Trigonal Ag3BiSe3 from first principles

This crystal was built from Ag3SbSe3 (R3c; itself made from Ag3AsSe3 by substitution) by replacing Sb by Bi.

Method
Structure relaxed by PBE in the program GPAW. Also run on that structure: the hybrid HSE06 (VASP). Relaxed separately: the machine-learned potential PET-OMAD-S+D3(BJ).

Computing times, on virtual CPUs of a shared server
Method | k-points | One run
PBE (GPAW) | 4×4×4 | 2.4 min on 6 CPUs
LAK (VASP) | 4×4×4 | not given
HSE06 (VASP) | 2×2×2 | not given
PET-OMAD-S+D3(BJ) | n/a | under 1 s on 1 CPU
One run is the wall time to compute the 14-atom cell from scratch, at fixed geometry with those k-points, plus any analysis of its bands, orbitals and charges, which differs between methods.

Spin-orbit coupling is left out of the properties listed below, though the crystal holds Bi.

Structure
The crystal is trigonal (R3c). Its primitive cell in POSCAR format:
Ag3BiSe3
1.0
5.9723 3.4481 2.9142
-5.9723 3.4481 2.9142
0 -6.8962 2.9142
Se Ag Bi
6 6 2
Direct
0.7681 0.7492 0.0939
0.7492 0.0939 0.7681
0.2681 0.5939 0.2492
0.5939 0.2492 0.2681
0.2492 0.2681 0.5939
0.0939 0.7681 0.7492
0.9827 0.4047 0.7427
0.4047 0.7427 0.9827
0.7427 0.9827 0.4047
0.2427 0.9047 0.4827
0.9047 0.4827 0.2427
0.4827 0.2427 0.9047
0.5425 0.5425 0.5425
0.0425 0.0425 0.0425

Properties
Band gap (eV): PBE gives 0.61, HSE06 gives 1.31
Formation energy (eV/atom): PBE gives −0.157, PET-OMAD-S+D3(BJ) gives −0.081
Volume per atom (Å³): PBE gives 25.72, PET-OMAD-S+D3(BJ) gives 21.52
Bulk modulus (GPa): PET-OMAD-S+D3(BJ) gives 43

In PBE the gap is indirect; the valence edge is mainly Se p and Ag d. Local-orbital AM05 in the program SIESTA disagrees on the band gap, giving 0.26 eV.

Stability
At 0 K, local-orbital AM05 in the program SIESTA finds a vibration that is very soft or unstable.